Relaxed structures: PtS2

The amount of Co in PtS2 was varied, by putting it in place of one Pt atom in cells of 54, 27 and 18 atoms. In each cell the atoms and the lattice relaxed.

Co substituting for Pt in PtS2 (P-3m1), 5.56% Co, relaxed in r2SCAN+rVV10 (our DFT code):
{"group": "R-3m", "cell": {"a": 10.649, "c": 29.887}, "sites": [["Co", "3a", 0, 0, 0], ["Pt", "3b", 0, 0, 0.5], ["Pt", "6c", 0, 0, 0.1664], ["Pt", "6c", 0, 0, 0.3331], ["Pt", "18f", 0, 0.3309, 0], ["Pt", "18g", 0, 0.3332, 0.5], ["S", "18h", 0.106, 0.212, 0.0394], ["S", "18h", 0.11, 0.555, 0.3741], ["S", "18h", 0.1107, 0.5553, 0.0406], ["S", "18h", 0.1108, 0.5554, 0.5412], ["S", "18h", 0.111, 0.222, 0.2075], ["S", "18h", 0.111, 0.5555, 0.2079]]}

Co substituting for Pt in PtS2 (P-3m1), 5.56% Co, relaxed in rVV10 (our DFT code):
{"group": "R-3m", "cell": {"a": 10.852, "c": 29.817}, "sites": [["Co", "3a", 0, 0, 0], ["Pt", "3b", 0, 0, 0.5], ["Pt", "6c", 0, 0, 0.1666], ["Pt", "6c", 0, 0, 0.3332], ["Pt", "18f", 0, 0.3307, 0], ["Pt", "18g", 0, 0.3331, 0.5], ["S", "18h", 0.1056, 0.2113, 0.04], ["S", "18h", 0.1098, 0.5549, 0.3748], ["S", "18h", 0.1107, 0.5553, 0.0414], ["S", "18h", 0.1109, 0.5555, 0.875], ["S", "18h", 0.111, 0.5555, 0.2086], ["S", "18h", 0.1111, 0.2222, 0.8751]]}

Co substituting for Pt in PtS2 (P-3m1), 11.1% Co, relaxed in r2SCAN+rVV10 (our DFT code):
{"group": "R-3m", "cell": {"a": 10.618, "c": 14.848}, "sites": [["Co", "3a", 0, 0, 0], ["Pt", "6c", 0, 0, 0.3333], ["Pt", "18f", 0, 0.3307, 0], ["S", "18h", 0.1059, 0.2119, 0.9201], ["S", "18h", 0.1099, 0.5549, 0.2512], ["S", "18h", 0.1107, 0.5553, 0.9175]]}

Co substituting for Pt in PtS2 (P-3m1), 11.1% Co, relaxed in rVV10 (our DFT code):
{"group": "R-3m", "cell": {"a": 10.816, "c": 14.887}, "sites": [["Co", "3a", 0, 0, 0], ["Pt", "6c", 0, 0, 0.3333], ["Pt", "18f", 0, 0.3307, 0], ["S", "18h", 0.1057, 0.2113, 0.9193], ["S", "18h", 0.1098, 0.5549, 0.2502], ["S", "18h", 0.1108, 0.5554, 0.9165]]}

Co substituting for Pt in PtS2 (P-3m1), 11.1% Co, relaxed in LDA (SIESTA) (doubtful: it relaxed to a cell whose proportions differ from the given one's by over 8%):
{"group": "R-3m", "cell": {"a": 10.582, "c": 13.551}, "sites": [["Co", "3a", 0, 0, 0], ["Pt", "6c", 0, 0, 0.3342], ["Pt", "18f", 0, 0.3304, 0], ["S", "18h", 0.1046, 0.2092, 0.914], ["S", "18h", 0.1093, 0.5547, 0.2438], ["S", "18h", 0.1108, 0.5554, 0.9112]]}

Co substituting for Pt in PtS2 (P-3m1), 16.7% Co, spin-polarized, relaxed in r2SCAN+rVV10 (our DFT code):
{"group": "P-31m", "cell": {"a": 6.118, "c": 9.739}, "sites": [["Co", "1a", 0, 0, 0], ["Pt", "1b", 0, 0, 0.5], ["Pt", "2c", "1/3", "2/3", 0], ["Pt", "2d", "1/3", "2/3", 0.5], ["S", "6k", 0, 0.32, 0.8801], ["S", "6k", 0, 0.3336, 0.3732]]}

Co substituting for Pt in PtS2 (P-3m1), 16.7% Co, spin-polarized, relaxed in rVV10 (our DFT code):
{"group": "P-31m", "cell": {"a": 6.229, "c": 9.816}, "sites": [["Co", "1a", 0, 0, 0], ["Pt", "1b", 0, 0, 0.5], ["Pt", "2c", "1/3", "2/3", 0], ["Pt", "2d", "1/3", "2/3", 0.5], ["S", "6k", 0, 0.3192, 0.1208], ["S", "6k", 0, 0.3336, 0.6278]]}

Co substituting for Pt in PtS2 (P-3m1), 16.7% Co, spin-polarized, relaxed in LDA (SIESTA) (doubtful: it relaxed to a cell whose proportions differ from the given one's by over 8%):
{"group": "P-31m", "cell": {"a": 6.076, "c": 8.946}, "sites": [["Co", "1a", 0, 0, 0], ["Pt", "1b", 0, 0, 0.5], ["Pt", "2c", "1/3", "2/3", 0], ["Pt", "2d", "1/3", "2/3", 0.5], ["S", "6k", 0, 0.3163, 0.1294], ["S", "6k", 0, 0.3341, 0.6382]]}
